Pt3Ni2Cd (P4/mmm)

This crystal was derived from Pt3Ni2Au (P4/mmm) by replacing Au by Cd.

Structure relaxed by PBEsol in our DFT code. Relaxed separately: the machine-learned potential PET-OMat-S, r2SCAN (our DFT code) and MS0 (VASP).

Computing times, on virtual CPUs of a shared AMD EPYC server
Method | k-points | One run
PBEsol (our DFT code) | 13×13×3 | 50 s on 1 CPU
r2SCAN (our DFT code) | 13×13×3 | 51 s on 1 CPU
MS0 (VASP) | 13×13×3 | not given
PET-OMat-S | n/a | under 1 s on 1 CPU
PBEsol+DMFT (w2dynamics) | 18×18×4 | not given
One run is the wall time to compute the 6-atom cell from scratch, at fixed geometry with those k-points, plus any analysis of its bands, orbitals and charges, which differs between methods. DMFT's k-points and times are for primitive cells, which can have fewer atoms, and one run covers its bands and all the iterations of its loop.

MS0 is the first meta-GGA “made simple”. The density of states is a broadened average over interpolated bands, and can be 20% or more from the value at the Fermi level itself. The spins were started parallel, and another order may lie lower.

The crystal is tetragonal (P4/mmm). Its primitive cell in POSCAR format:
Pt3Ni2Cd
1.0
2.7781 0 0
0 2.7781 0
0 0 10.9248
Ni Pt Cd
2 3 1
Direct
0 0 0.1548
0 0 0.8452
0.5 0.5 0
0.5 0.5 0.3088
0.5 0.5 0.6912
0 0 0.5

At 0 K, PBEsol finds no imaginary vibration at the zone centre, though r2SCAN finds it unstable, with imaginary vibration at the zone centre (down to 61i cm⁻¹).

Property | Method and value
Formation energy (eV/atom) | PBEsol gives −0.130, PET-OMat-S gives −0.132
Spin moment per atom (μB) | PBEsol gives 0.33, r2SCAN gives 0.44, MS0 gives 0.48
Volume per atom (Å³) | PBEsol gives 14.05, PET-OMat-S gives 14.66
Bulk modulus (GPa) | PBEsol gives 219, PET-OMat-S gives 184
Density of states at E_F (states/eV per atom) | PBEsol gives 1.11, r2SCAN gives 0.75, MS0 gives 0.51
Shear modulus (GPa) | PBEsol gives 73, PET-OMat-S gives 57
Debye temperature from elasticity (K) | PBEsol gives 296, PET-OMat-S gives 263
Highest phonon at Γ (cm⁻¹) | PBEsol gives 243, PET-OMat-S gives 225

It has no band gap in PBEsol, and the states at the Fermi level are mainly Ni d and Pt d. Dynamical mean-field theory (PBEsol+DMFT in w2dynamics; U = 8.5 eV and J = 0.93 eV on Ni d) describes the paramagnet at 600 K. Such results depend on U and J. The paramagnet is a Fermi liquid. It has a mass enhancement of 1.7 and no large unscreened d moment.